YPt2InBi (P4/nmm)

This crystal was modelled from YPt2InSb (P4/nmm; itself made from LaPt2Si2 by substitution) by replacing Sb by Bi.

How was it computed?
PBEsol: plane-wave DFT, gave the structure
PET-MAD-S 1.6: machine-learned potential, relaxed for itself
r2SCAN: meta-GGA DFT, relaxed for itself

Computing times, on virtual CPUs of a shared Intel Xeon (Granite Rapids) server
Method | k-points | One run
PBEsol | 7×7×3 | 62 s on 1 CPU
r2SCAN | 7×7×3 | 49 s on 1 CPU
PET-MAD-S 1.6 | n/a | under 1 s on 1 CPU
One run is the wall time to compute the 10-atom cell from scratch, at fixed geometry with those k-points, plus any analysis of its bands, orbitals and charges, which differs between methods.

A machine-learned potential finds that this structure, once disturbed, distorts and gains at least 205 meV per atom. The density of states is a broadened average over interpolated bands, and can be 20% or more from the value at the Fermi level itself.

What does the calculation predict?
Property | Method and value
Formation energy (eV/atom) | PBEsol gives −0.514, PET-MAD-S 1.6 gives −0.642, r2SCAN gives −0.606
Volume per atom (Å³) | PBEsol gives 22.88, PET-MAD-S 1.6 gives 23.76, r2SCAN gives 23.44
Density of states at E_F (states/eV per atom) | PBEsol gives 0.57, r2SCAN gives 0.51
Highest phonon at Γ (cm⁻¹) | PBEsol gives 220, PET-MAD-S 1.6 gives 207

It has no band gap in PBEsol.

What is known of its stability?
At 0 K, PBEsol finds it unstable, with imaginary vibration at the zone centre (down to 45i cm⁻¹).

Where are the atoms?
The crystal is tetragonal (P4/nmm). Its primitive cell in JSON:
{"lattice_angstrom": [[4.5133, 0.0, 0.0], [0.0, 4.5133, 0.0], [0.0, 0.0, 11.233]], "species": ["Y", "Y", "In", "In", "Bi", "Bi", "Pt", "Pt", "Pt", "Pt"], "fractional": [[0.0, 0.5, 0.208], [0.5, 0.0, 0.792], [0.0, 0.5, 0.8754], [0.5, 0.0, 0.1246], [0.0, 0.0, 0.5], [0.5, 0.5, 0.5], [0.0, 0.0, 0.0], [0.5, 0.5, 0.0], [0.0, 0.5, 0.6491], [0.5, 0.0, 0.3509]]}